Tetragonal Fe2CoNi from first principles

The starting structure is that of NiFe (P4/mmm), with 1/2 of the Ni replaced by Co in one ordered arrangement.

Quantum ESPRESSO relaxed the cell in PBEsol, with GBRV 1.5 ultrasoft PBEsol pseudopotentials, cutoffs of 45 Ry for the orbitals and 360 Ry for the density, and Gaussian smearing of 0.1 eV. A copy was also relaxed with the machine-learned potential MACE-MPA-0 and PBE (VASP).

Computing times, on virtual CPUs of a shared server
Method | k-points | One run
PBEsol (Quantum ESPRESSO) | 14×14×14 | 3.9 min on 8 CPUs
PBE (VASP) | 14×14×14 | not given
r2SCAN (VASP) | 14×14×14 | not given
MACE-MPA-0 | n/a | under 1 s on 1 CPU
One run is the wall time to compute the 4-atom cell from scratch, at fixed geometry with those k-points, plus any analysis of its bands, orbitals and charges, which differs between methods.

The plasma energy is the unscreened one, from the bands' slopes on the Fermi surface, which was sampled on a fine grid of its own, and not on the k-mesh. It is not the plasmon's energy, which is shifted by transitions between bands. Among metals that have been measured, Drude fits to optical data mostly come within 10% of such values for simple and noble metals. They are up to about 40% lower for transition metals and their compounds, and lower still for strongly correlated ones. The mean over directions is a root mean square. Bulk Fe2CoNi was computed with parallel spins. At its relaxed geometry under PBEsol, one antiparallel start ends about 65 meV per magnetic atom higher, and no other order was tried.

The crystal is tetragonal (I4/mmm). Its primitive cell in extended XYZ format, in Å:
4
Lattice="-1.7764 1.7764 3.4246 1.7764 -1.7764 3.4246 1.7764 1.7764 -3.4246" pbc="T T T"
Fe 0 1.776 1.712
Fe 1.776 0 1.712
Co 0 0 3.425
Ni 0 0 0

At 0 K, MACE-MPA-0 finds no imaginary vibration in a supercell of 32 atoms.

Method | Formation energy (eV/atom) | Spin moment per atom (μB) | Volume per atom (Å³) | Drude plasma energy (mean over directions), in eV
PBEsol | −0.002 | 1.81 | 10.81 | 6.08
MACE-MPA-0 | 0.005 | n/a | 11.49 | n/a
PBE | −0.009 | 1.83 | 11.33 | n/a

It has no band gap in PBEsol, and the states at the Fermi level are mainly Fe d, Co d and Ni d.